Relaxed structures: Ca6Sn2NF

In Ca6Sn2NF, a fraction x of the Sn atoms was replaced by Si. Every composition used one cell of 10 atoms with 2 of these sites, and the atoms and the lattice relaxed.

Ca6Sn2NF (Fm-3m), relaxed in HSE06 (VASP):
{"group": "Fm-3m", "cell": {"a": 9.822}, "sites": [["Ca", "24e", 0, 0, 0.2405], ["F", "4b", 0, 0, 0.5], ["N", "4a", 0, 0, 0], ["Sn", "8c", 0.25, 0.25, 0.25]]}

Ca6Sn2NF (Fm-3m), relaxed in PBEsol (GPAW):
{"group": "Fm-3m", "cell": {"a": 9.703}, "sites": [["Ca", "24e", 0, 0, 0.2414], ["F", "4b", 0, 0, 0.5], ["N", "4a", 0, 0, 0], ["Sn", "8c", 0.25, 0.25, 0.25]]}

Ca6Sn2NF (Fm-3m), relaxed in LDA (our DFT code):
{"group": "Fm-3m", "cell": {"a": 9.541}, "sites": [["Ca", "24e", 0, 0, 0.2421], ["F", "4b", 0, 0, 0.5], ["N", "4a", 0, 0, 0], ["Sn", "8c", 0.25, 0.25, 0.25]]}

Ca6Sn2NF (Fm-3m), relaxed in BEEF-vdW (VASP):
{"group": "Fm-3m", "cell": {"a": 9.903}, "sites": [["Ca", "24e", 0, 0, 0.2402], ["F", "4b", 0, 0, 0.5], ["N", "4a", 0, 0, 0], ["Sn", "8c", 0.25, 0.25, 0.25]]}

Ca6Sn2NF (Fm-3m), relaxed in r2SCAN+SOC (our DFT code):
{"group": "Fm-3m", "cell": {"a": 9.778}, "sites": [["Ca", "24e", 0, 0, 0.241], ["F", "4b", 0, 0, 0.5], ["N", "4a", 0, 0, 0], ["Sn", "8c", 0.25, 0.25, 0.25]]}

Ca6SnSiNF (F-43m), relaxed in PBEsol (GPAW):
{"group": "F-43m", "cell": {"a": 9.586}, "sites": [["Ca", "24f", 0, 0, 0.2421], ["F", "4b", 0, 0, 0.5], ["N", "4a", 0, 0, 0], ["Si", "4d", 0.25, 0.25, 0.75], ["Sn", "4c", 0.25, 0.25, 0.25]]}

Ca6SnSiNF (F-43m), relaxed in LDA (our DFT code):
{"group": "F-43m", "cell": {"a": 9.43}, "sites": [["Ca", "24f", 0, 0, 0.2428], ["F", "4b", 0, 0, 0.5], ["N", "4a", 0, 0, 0], ["Si", "4d", 0.25, 0.25, 0.75], ["Sn", "4c", 0.25, 0.25, 0.25]]}

Ca6SnSiNF (F-43m), relaxed in BEEF-vdW (VASP):
{"group": "F-43m", "cell": {"a": 9.761}, "sites": [["Ca", "24f", 0, 0, 0.2411], ["F", "4b", 0, 0, 0.5], ["N", "4a", 0, 0, 0], ["Si", "4d", 0.25, 0.25, 0.75], ["Sn", "4c", 0.25, 0.25, 0.25]]}

Ca6SnSiNF (F-43m), relaxed in r2SCAN+SOC (our DFT code):
{"group": "F-43m", "cell": {"a": 9.655}, "sites": [["Ca", "24f", 0, 0, 0.2418], ["F", "4b", 0, 0, 0.5], ["N", "4a", 0, 0, 0], ["Si", "4d", 0.25, 0.25, 0.75], ["Sn", "4c", 0.25, 0.25, 0.25]]}

Ca6Si2NF (Fm-3m), unstable to distortion according to a learned potential, relaxed in PBEsol (GPAW):
{"group": "Fm-3m", "cell": {"a": 9.46}, "sites": [["Ca", "24e", 0, 0, 0.2429], ["F", "4b", 0, 0, 0.5], ["N", "4a", 0, 0, 0], ["Si", "8c", 0.25, 0.25, 0.25]]}

Ca6Si2NF (Fm-3m), unstable to distortion according to a learned potential, relaxed in r2SCAN (VASP):
{"group": "Fm-3m", "cell": {"a": 9.542}, "sites": [["Ca", "24e", 0, 0, 0.2428], ["F", "4b", 0, 0, 0.5], ["N", "4a", 0, 0, 0], ["Si", "8c", 0.25, 0.25, 0.25]]}

Ca6Si2NF (Fm-3m), unstable to distortion according to a learned potential, relaxed in LDA (our DFT code):
{"group": "Fm-3m", "cell": {"a": 9.311}, "sites": [["Ca", "24e", 0, 0, 0.2435], ["F", "4b", 0, 0, 0.5], ["N", "4a", 0, 0, 0], ["Si", "8c", 0.25, 0.25, 0.25]]}

Ca6Si2NF (Fm-3m), unstable to distortion according to a learned potential, relaxed in r2SCAN+SOC (our DFT code):
{"group": "Fm-3m", "cell": {"a": 9.523}, "sites": [["Ca", "24e", 0, 0, 0.2426], ["F", "4b", 0, 0, 0.5], ["N", "4a", 0, 0, 0], ["Si", "8c", 0.25, 0.25, 0.25]]}
